Relaxed structures: HfO2

Biaxial strain was applied to a sheet of HfO2 in its plane. Positive strain is tensile. Only the atoms relaxed in the strained cells.

A sheet of HfO2, -1.2% biaxial strain in its plane, relaxed in PBE (VASP):
3
Lattice="3.2001 0 0 -1.6 2.7713 0 0 0 14.9312" pbc="T T F"
O 0 1.848 6.483
Hf 0 0 7.466
O 1.6 0.924 8.448

A sheet of HfO2, +1.2% biaxial strain in its plane, relaxed in PBE (VASP):
3
Lattice="3.2778 0 0 -1.6389 2.8387 0 0 0 14.9312" pbc="T T F"
O 0 1.892 6.519
Hf 0 0 7.466
O 1.639 0.946 8.412

A sheet of HfO2, +2.4% biaxial strain in its plane, relaxed in PBE (VASP):
3
Lattice="3.3167 0 0 -1.6583 2.8723 0 0 0 14.9312" pbc="T T F"
O 0 1.915 6.537
Hf 0 0 7.466
O 1.658 0.957 8.394
